Crystal record: Lu5InWO12 (P1)

Lu5InWO12 was modelled from Y6WO12 (R-3) by replacing 83.3% of the Y by Lu in an ordered pattern, then replacing Y by In.

We optimised the atoms and lattice with plane-wave r2SCAN. We then ran the hybrid HSE06 on the result. For comparison we relaxed it with PBEsol.

Computing times, on virtual CPUs of a shared AMD EPYC server
Method | k-points | One run
r2SCAN | 4×4×4 | 2.5 min on 2 CPUs
PBEsol | 4×4×4 | 2.2 min on 1 CPU
HSE06 | 2×2×2 | 87 s on 1 CPU
HSE12+SOC | 2×2×2 | 3.9 min on 4 CPUs
One run is the wall time to compute the 19-atom cell from scratch, at fixed geometry with those k-points, plus any analysis of its bands, orbitals and charges, which differs between methods.

Spin-orbit coupling is left out of the properties listed below, though the crystal holds W.

The crystal is triclinic (P1). Its primitive cell in POSCAR format:
Lu5InWO12
1.0
4.7192 2.7621 3.0022
-4.8077 2.8409 3.0697
0.0242 -5.5838 3.0183
O Lu In W
12 5 1 1
Direct
0.5675 0.8282 0.4107
0.4215 0.1814 0.5909
0.8333 0.4042 0.5747
0.179 0.5955 0.4224
0.4146 0.5759 0.8203
0.588 0.4289 0.1802
0.0812 0.291 0.9732
0.9221 0.6986 0.0407
0.3015 0.9651 0.0798
0.6974 0.0384 0.924
0.9635 0.0706 0.3038
0.0244 0.8974 0.7085
0.3122 0.6142 0.1367
0.6888 0.3904 0.8617
0.6132 0.1427 0.3155
0.3865 0.8604 0.6832
0.8531 0.6849 0.3852
0.1511 0.3318 0.5899
0.0012 0.0004 0.9987

Property | r2SCAN | HSE06 | PBEsol
Band gap (eV) | 3.08 | 4.34 | 2.68
Formation energy (eV/atom) | −3.322 | n/a | −3.095
Volume per atom (Å³) | 12.74 | n/a | 12.61
Mean static permittivity | 25.0 | n/a | 25.9
Bulk modulus (GPa) | n/a | n/a | 155

In r2SCAN the gap is indirect; the valence edge is mainly O p and Lu f; the conduction edge is mainly W d.

At 0 K, r2SCAN finds no imaginary vibration at the zone centre.